Relaxed structures: TaPt2Ni

A uniaxial stress strained TaPt2Ni along [001]. Positive strain is tensile. The atoms and the rest of the lattice relaxed, so that the only stress is the imposed one.

TaPt2Ni (I4/mmm), relaxed in BEEF-vdW (VASP):
{"group": "I4/mmm", "cell": {"a": 3.897, "c": 7.877}, "sites": [["Ni", "2b", 0, 0, 0.5], ["Pt", "4d", 0, 0.5, 0.25], ["Ta", "2a", 0, 0, 0]]}

TaPt2Ni (I4/mmm), +1% uniaxial strain along [001], relaxed in r2SCAN (VASP):
{"group": "I4/mmm", "cell": {"a": 3.845, "c": 7.878}, "sites": [["Ni", "2b", 0, 0, 0.5], ["Pt", "4d", 0, 0.5, 0.25], ["Ta", "2a", 0, 0, 0]]}

TaPt2Ni (I4/mmm), +1% uniaxial strain along [001], relaxed in PBEsol (VASP):
{"group": "I4/mmm", "cell": {"a": 3.82, "c": 7.854}, "sites": [["Ni", "2b", 0, 0, 0.5], ["Pt", "4d", 0, 0.5, 0.25], ["Ta", "2a", 0, 0, 0]]}

TaPt2Ni (I4/mmm), +1% uniaxial strain along [001], relaxed in BEEF-vdW (VASP):
{"group": "I4/mmm", "cell": {"a": 3.883, "c": 7.956}, "sites": [["Ni", "2b", 0, 0, 0.5], ["Pt", "4d", 0, 0.5, 0.25], ["Ta", "2a", 0, 0, 0]]}

TaPt2Ni (I4/mmm), +2% uniaxial strain along [001], relaxed in r2SCAN (VASP):
{"group": "I4/mmm", "cell": {"a": 3.832, "c": 7.956}, "sites": [["Ni", "2b", 0, 0, 0.5], ["Pt", "4d", 0, 0.5, 0.25], ["Ta", "2a", 0, 0, 0]]}

TaPt2Ni (I4/mmm), +2% uniaxial strain along [001], relaxed in PBEsol (VASP):
{"group": "I4/mmm", "cell": {"a": 3.808, "c": 7.932}, "sites": [["Ni", "2b", 0, 0, 0.5], ["Pt", "4d", 0, 0.5, 0.25], ["Ta", "2a", 0, 0, 0]]}

TaPt2Ni (I4/mmm), +2% uniaxial strain along [001], relaxed in BEEF-vdW (VASP):
{"group": "I4/mmm", "cell": {"a": 3.87, "c": 8.034}, "sites": [["Ni", "2b", 0, 0, 0.5], ["Pt", "4d", 0, 0.5, 0.25], ["Ta", "2a", 0, 0, 0]]}

TaPt2Ni (I4/mmm), +3% uniaxial strain along [001], relaxed in r2SCAN (VASP):
{"group": "I4/mmm", "cell": {"a": 3.82, "c": 8.034}, "sites": [["Ni", "2b", 0, 0, 0.5], ["Pt", "4d", 0, 0.5, 0.25], ["Ta", "2a", 0, 0, 0]]}

TaPt2Ni (I4/mmm), +3% uniaxial strain along [001], relaxed in PBEsol (VASP):
{"group": "I4/mmm", "cell": {"a": 3.796, "c": 8.01}, "sites": [["Ni", "2b", 0, 0, 0.5], ["Pt", "4d", 0, 0.5, 0.25], ["Ta", "2a", 0, 0, 0]]}

TaPt2Ni (I4/mmm), +3% uniaxial strain along [001], relaxed in BEEF-vdW (VASP):
{"group": "I4/mmm", "cell": {"a": 3.858, "c": 8.113}, "sites": [["Ni", "2b", 0, 0, 0.5], ["Pt", "4d", 0, 0.5, 0.25], ["Ta", "2a", 0, 0, 0]]}

TaPt2Ni (I4/mmm), +3% uniaxial strain along [001], other dimensions held, relaxed in r2SCAN (VASP):
{"group": "I4/mmm", "cell": {"a": 3.858, "c": 8.034}, "sites": [["Ni", "2b", 0, 0, 0.5], ["Pt", "4d", 0, 0.5, 0.25], ["Ta", "2a", 0, 0, 0]]}

TaPt2Ni (I4/mmm), +3% uniaxial strain along [001], other dimensions held, relaxed in PBEsol (VASP):
{"group": "I4/mmm", "cell": {"a": 3.833, "c": 8.01}, "sites": [["Ni", "2b", 0, 0, 0.5], ["Pt", "4d", 0, 0.5, 0.25], ["Ta", "2a", 0, 0, 0]]}

TaPt2Ni (I4/mmm), +3% uniaxial strain along [001], other dimensions held, relaxed in BEEF-vdW (VASP):
{"group": "I4/mmm", "cell": {"a": 3.897, "c": 8.113}, "sites": [["Ni", "2b", 0, 0, 0.5], ["Pt", "4d", 0, 0.5, 0.25], ["Ta", "2a", 0, 0, 0]]}
